Relaxed structures: SrS

The outermost plane of Sr on both faces of a (001) film of SrS was replaced by Zn, Cd or Pb. The film has 10 atoms in its cell. They relaxed, at the in-plane lattice that an earlier step gave it.

A (001) film of SrS, about 15 Å thick, relaxed in PBEsol (GPAW):
10
Lattice="4.2254 0 0 0 4.2254 0 0 0 24.9583" pbc="T T F"
S 0 0 6.498
Sr 2.113 2.113 6.559
Sr 0 0 9.479
S 2.113 2.113 9.49
S 0 0 12.479
Sr 2.113 2.113 12.479
Sr 0 0 15.48
S 2.113 2.113 15.469
Sr 2.113 2.113 18.4
S 0 0 18.46

A (001) film of SrS, about 15 Å thick, with Zn for the outermost Sr, relaxed in PBEsol (GPAW):
10
Lattice="4.2254 0 0 0 4.2254 0 0 0 24.9629" pbc="T T F"
S 0 0 6.649
Zn 2.113 2.113 7.112
Sr 0 0 9.432
S 2.113 2.113 9.481
S 0 0 12.481
Sr 2.113 2.113 12.481
Sr 0 0 15.531
S 2.113 2.113 15.481
Zn 2.113 2.113 17.851
S 0 0 18.314

A (001) film of SrS, about 15 Å thick, with Cd for the outermost Sr, relaxed in PBEsol (GPAW):
10
Lattice="4.2254 0 0 0 4.2254 0 0 0 24.9629" pbc="T T F"
S 0 0 6.574
Cd 2.113 2.113 6.893
Sr 0 0 9.434
S 2.113 2.113 9.502
S 0 0 12.481
Sr 2.113 2.113 12.481
Sr 0 0 15.529
S 2.113 2.113 15.461
Cd 2.113 2.113 18.07
S 0 0 18.389

A (001) film of SrS, about 15 Å thick, with Pb for the outermost Sr, relaxed in PBEsol (GPAW):
10
Lattice="4.2254 0 0 0 4.2254 0 0 0 24.9629" pbc="T T F"
S 0 0 6.611
Pb 2.113 2.113 6.654
Sr 0 0 9.454
S 2.113 2.113 9.478
S 0 0 12.481
Sr 2.113 2.113 12.481
Sr 0 0 15.509
S 2.113 2.113 15.485
Pb 2.113 2.113 18.309
S 0 0 18.352
